Cubic Mg3HgO4 from first principles

Mg3HgO4 was derived from Mg3ZnO4 (P-43m) by replacing Zn by Hg.

How was it computed?
VASP relaxed the cell in r2SCAN, with PBE PAW potentials (O, Mg, Hg), a 520 eV cutoff, Gaussian smearing of 0.02 eV. That geometry also served for the hybrid HSE06 (Quantum ESPRESSO).

Computing times, on virtual CPUs of a shared Intel Xeon server
Method | k-points | One run
r2SCAN (VASP) | 5×5×5 | not given
MS2 (GPAW) | 5×5×5 | 1.7 min on 2 CPUs
HSE06 (Quantum ESPRESSO) | 3×3×3 | not given
DD-PBE0 (VASP) | 3×3×3 | not given
One run is the wall time to compute the 8-atom cell from scratch, at fixed geometry with those k-points, plus any analysis of its bands, orbitals and charges, which differs between methods. One run of DD-PBE0 (VASP) leaves out the run for its permittivity.

The HSE06 k-mesh misses a band edge, which was reached by a step of 0.10 eV along the r2SCAN bands. Spin-orbit coupling is left out of the gap, though the crystal holds Hg. A mobility here is the drift mobility that phonons alone allow, with no impurities, defects or alloy disorder; a Hall mobility can be 0.6 to 2 times that. It is from the Boltzmann equation at the r2SCAN geometry, with bands fitted to a separate HSE06 run and spin–orbit coupling added. The phonons and couplings are PBEsol's, as the program for them takes no meta-GGA. The phonons are adjusted to match the speeds of sound and zone-centre vibrations of r2SCAN (VASP), and PBEsol's permittivity is lowered by a rule tuned to measured ones. In tests with r2SCAN the mobility was 0.7 to 1.2 times the highest measured one for the purest crystals (Si, Ge, GaAs and InP). Across 33 crystals this ratio was typically 1.3, as it was with PBEsol, and between 0.8 and 5 in four cases out of five. A change of under about 10% can be numerical.

Where are the atoms?
The crystal is cubic (P-43m). Its primitive cell in JSON:
{"lattice_angstrom": [[4.7156, 0.0, 0.0], [0.0, 4.7156, 0.0], [0.0, 0.0, 4.7156]], "species": ["O", "O", "O", "O", "Mg", "Mg", "Mg", "Hg"], "fractional": [[0.2743, 0.2743, 0.2743], [0.2743, 0.7257, 0.7257], [0.7257, 0.7257, 0.2743], [0.7257, 0.2743, 0.7257], [0.0, 0.5, 0.5], [0.5, 0.0, 0.5], [0.5, 0.5, 0.0], [0.0, 0.0, 0.0]]}

What does the calculation predict?
Band gap (eV): r2SCAN gives 1.56, HSE06 gives 2.38
Formation energy (eV/atom): r2SCAN gives −2.217
Volume per atom (Å³): r2SCAN gives 13.11
Electron mobility at 300 K (mean over directions), in cm²/(V s): r2SCAN gives 156

In r2SCAN the gap is indirect; the valence edge is mainly O p; the conduction edge is mainly Hg s, O p and O s. The hybrid DD-PBE0 in the program VASP disagrees on the band gap, giving 3.02 eV.

What is known of its stability?
At 0 K, r2SCAN finds no imaginary vibration at the zone centre.